Relaxed structures: Pb3Bi2S6

The amount of Sn in Pb3Bi2S6 was varied, by putting it in place of one Bi atom (site 2 of 2) in cells of 44 and 22 atoms. In each cell the atoms and the lattice relaxed.

Sn substituting for Bi (site 2 of 2) in Pb3Bi2S6 (C2/m), 12.5% Sn, relaxed in r2SCAN:
44
Lattice="-6.7774 2.0484 0.0003 -0.0049 8.177 0.004 0.9958 4.0775 -21.1153" pbc="T T T"
S 0.991 8.162 -21.108
Pb -0.878 6.12 -20.128
Pb -0.882 10.207 -20.128
S -2.698 8.166 -18.924
S -2.696 12.25 -18.902
Bi -4.611 6.126 -18.251
Bi -4.611 10.209 -18.242
S 0.353 6.113 -17.664
S 0.351 10.205 -17.671
Pb -1.65 4.075 -16.138
Pb -1.628 8.166 -16.128
S -3.573 6.126 -15.832
S -3.579 10.199 -15.819
S -0.191 10.191 -13.989
S -0.226 6.146 -13.92
Pb -5.109 6.147 -13.397
Pb -5.111 10.199 -13.359
S -3.02 4.147 -12.256
S -3.032 8.115 -12.24
Sn -1.362 6.126 -11.583
Bi -1.377 10.219 -11.603
S 0.445 4.151 -10.58
S 0.45 8.11 -10.568
Bi -4.415 4.095 -9.581
Bi -4.418 8.173 -9.552
S -2.69 6.116 -8.911
S -2.737 10.247 -8.865
Pb -0.674 4.09 -7.718
Pb -0.659 8.174 -7.714
S -5.56 4.101 -7.158
S -5.573 8.182 -7.128
S -2.213 4.095 -5.279
S -2.215 8.177 -5.281
Pb -4.157 6.132 -4.964
Pb -4.15 10.221 -4.971
S -6.14 4.097 -3.436
S -6.14 8.184 -3.428
Bi -1.176 4.088 -2.855
Bi -1.181 8.177 -2.855
S -3.088 2.046 -2.187
S -3.091 6.137 -2.184
Pb -4.91 4.092 -0.974
Pb -4.911 8.181 -0.972
S -0.002 0 0

Sn substituting for Bi (site 2 of 2) in Pb3Bi2S6 (C2/m), 12.5% Sn, relaxed in PBEsol:
44
Lattice="-6.6901 2.0241 0.0131 -0.004 8.083 0.0041 1.0233 4.0304 -20.781" pbc="T T T"
S 1.02 8.069 -20.774
Pb -0.851 6.049 -19.836
Pb -0.855 10.089 -19.837
S -2.651 8.072 -18.672
S -2.647 12.109 -18.65
Bi -4.529 6.053 -17.959
Bi -4.53 10.089 -17.949
S 0.353 10.089 -17.359
S 0.355 6.043 -17.347
Pb -1.522 4.022 -15.865
Pb -1.502 8.066 -15.853
S -3.454 6.051 -15.558
S -3.461 10.078 -15.544
S -0.179 10.074 -13.818
S -0.22 6.076 -13.746
Pb -4.999 6.074 -13.205
Pb -4.991 10.084 -13.163
S -3.005 4.096 -12.064
S -3.014 8.021 -12.048
Sn -1.328 6.057 -11.387
Bi -1.333 10.1 -11.407
S 0.466 4.088 -10.411
S 0.471 8.028 -10.398
Bi -4.354 4.048 -9.433
Bi -4.341 8.078 -9.393
S -2.593 6.049 -8.763
S -2.636 10.121 -8.713
Pb -0.673 4.042 -7.566
Pb -0.663 8.082 -7.564
S -5.456 4.053 -6.983
S -5.467 8.085 -6.953
S -2.215 4.05 -5.208
S -2.217 8.087 -5.209
Pb -4.164 6.067 -4.89
Pb -4.163 10.109 -4.898
S -6.028 4.048 -3.402
S -6.025 8.09 -3.393
Bi -1.142 4.042 -2.8
Bi -1.146 8.085 -2.8
S -3.019 2.023 -2.089
S -3.025 6.065 -2.092
Pb -4.819 4.045 -0.918
Pb -4.82 8.086 -0.915
S -0.002 0.001 0

Sn substituting for Bi (site 2 of 2) in Pb3Bi2S6 (C2/m), 12.5% Sn, relaxed in HSE06:
44
Lattice="-6.7785 2.0452 -0.0013 -0.0057 8.1618 0.0036 0.991 4.0709 -21.1246" pbc="T T T"
S 0.986 8.146 -21.119
Pb -0.863 6.109 -20.129
Pb -0.867 10.188 -20.128
S -2.701 8.15 -18.931
S -2.7 12.226 -18.916
Bi -4.604 6.114 -18.257
Bi -4.604 10.189 -18.249
S 0.368 6.101 -17.679
S 0.364 10.185 -17.686
Pb -1.666 4.065 -16.177
Pb -1.646 8.152 -16.167
S -3.574 6.113 -15.854
S -3.583 10.18 -15.841
S -0.192 10.17 -13.975
S -0.216 6.133 -13.907
Pb -5.123 6.133 -13.391
Pb -5.12 10.181 -13.344
S -3.006 4.14 -12.254
S -3.027 8.106 -12.233
Sn -1.358 6.119 -11.589
Bi -1.387 10.201 -11.609
S 0.451 4.152 -10.58
S 0.443 8.084 -10.575
Bi -4.415 4.094 -9.584
Bi -4.42 8.161 -9.55
S -2.71 6.105 -8.923
S -2.749 10.237 -8.88
Pb -0.672 4.089 -7.739
Pb -0.652 8.164 -7.733
S -5.568 4.097 -7.187
S -5.583 8.175 -7.147
S -2.219 4.085 -5.269
S -2.221 8.164 -5.271
Pb -4.143 6.121 -4.934
Pb -4.145 10.201 -4.945
S -6.161 4.09 -3.435
S -6.162 8.169 -3.427
Bi -1.19 4.079 -2.862
Bi -1.197 8.162 -2.86
S -3.091 2.041 -2.189
S -3.097 6.126 -2.192
Pb -4.932 4.083 -0.986
Pb -4.934 8.165 -0.985
S -0.009 8.161 0.003

Sn substituting for Bi (site 2 of 2) in Pb3Bi2S6 (C2/m), 25% Sn, relaxed in r2SCAN:
22
Lattice="0 -4.111 0 -6.7066 -2.0555 0.0147 1.0344 0 -21.1042" pbc="T T T"
S 1.03 -4.111 -21.089
Pb -0.827 -2.056 -20.101
S -2.613 -4.111 -18.874
Bi -4.509 -2.056 -18.204
S 0.394 -2.056 -17.639
Pb -1.542 -4.111 -16.088
S -3.467 -2.056 -15.792
S -0.119 -2.056 -13.911
Pb -4.975 -2.056 -13.337
S -2.902 -4.111 -12.219
Sn -1.293 -2.056 -11.602
S 0.35 -4.111 -10.609
Bi -4.348 -4.111 -9.619
S -2.705 -2.056 -8.969
Pb -0.639 -4.111 -7.719
S -5.505 -4.111 -7.164
S -2.207 -4.111 -5.274
Pb -4.129 -2.056 -4.945
S -6.074 -4.111 -3.415
Bi -1.17 -4.111 -2.856
S -3.065 -2.056 -2.18
Pb -4.856 -4.111 -0.948

Sn substituting for Bi (site 2 of 2) in Pb3Bi2S6 (C2/m), 25% Sn, relaxed in PBEsol:
22
Lattice="0 -4.0678 0 -6.6269 -2.0339 0.0284 1.0659 0 -20.7502" pbc="T T T"
S 1.057 -4.068 -20.739
Pb -0.799 -2.034 -19.789
S -2.565 -4.068 -18.603
Bi -4.431 -2.034 -17.895
S 0.404 -2.034 -17.307
Pb -1.426 -4.068 -15.797
S -3.351 -2.034 -15.504
S -0.104 -2.034 -13.716
Pb -4.866 -2.034 -13.121
S -2.878 -4.068 -12.024
Sn -1.259 -2.034 -11.387
S 0.4 -4.068 -10.424
Bi -4.286 -4.068 -9.448
S -2.598 -2.034 -8.81
Pb -0.644 -4.068 -7.565
S -5.409 -4.068 -6.983
S -2.215 -4.068 -5.203
Pb -4.138 -2.034 -4.87
S -5.978 -4.068 -3.38
Bi -1.141 -4.068 -2.799
S -3.007 -2.034 -2.085
Pb -4.777 -4.068 -0.895
